PbSrSn2Se6 (Imm2)

PbSrSn2Se6 was modelled from BaSrSn2O6 (Imm2; itself made from BaSnO3 by substitution) by replacing O by Se, then replacing Ba by Pb.

VASP relaxed the cell in r2SCAN, with PBE PAW potentials (Se, Sr_sv, Sn_d, Pb_d), a 520 eV cutoff, Gaussian smearing of 0.1 eV. That geometry also served for the hybrid HSEsol (VASP). A copy was also relaxed with PBEsol (VASP) and the machine-learned potential PET-MAD-S 1.6.

Computing times, on virtual CPUs of a shared Intel Xeon server
Method | k-points | One run
r2SCAN (VASP) | 6×6×6 | not given
r2SCAN (GPAW) | 6×6×6 | 4.6 min on 8 CPUs
PBEsol (VASP) | 6×6×6 | not given
LAK (VASP) | 6×6×6 | not given
HSEsol (VASP) | 3×3×3 | not given
PET-MAD-S 1.6 | n/a | under 1 s on 1 CPU
One run is the wall time to compute the 10-atom cell from scratch, at fixed geometry with those k-points, plus any analysis of its bands, orbitals and charges, which differs between methods.

A machine-learned potential finds that this structure, once disturbed, distorts and gains at least 38 meV per atom. Spin-orbit coupling is left out of the properties listed below, though the crystal holds Pb. The density of states is a broadened average over interpolated bands, and can be 20% or more from the value at the Fermi level itself.

The crystal is orthorhombic (Imm2). Its primitive cell in POSCAR format:
PbSrSn2Se6
1.0
-3.666 5.193 3.7304
3.666 -5.193 3.7304
3.666 5.193 -3.7304
Se Sr Sn Pb
6 1 2 1
Direct
0.0649 0.4975 0.0708
0.4267 0.4975 0.4327
0.6067 0.1067 0.5
0.0649 0.9941 0.5673
0.4267 0.9941 0.9292
0.8927 0.8927 0
0.4798 0.4798 0
0.7478 0.9973 0.7505
0.2468 0.9973 0.2495
0.043 0.543 0.5

Property | Method and value
Band gap (eV) | r2SCAN gives 0.10, HSEsol gives 0.30, PBEsol gives 0.00
Formation energy (eV/atom) | r2SCAN gives −0.695, PBEsol gives −0.572, PET-MAD-S 1.6 gives −0.702
Volume per atom (Å³) | r2SCAN gives 28.41, PBEsol gives 27.88, PET-MAD-S 1.6 gives 28.30
Density of states at E_F (states/eV per atom) | PBEsol gives 0.27

At 0 K, PET-MAD-S 1.6 finds it unstable, with imaginary vibration at the zone centre (down to 60i cm⁻¹).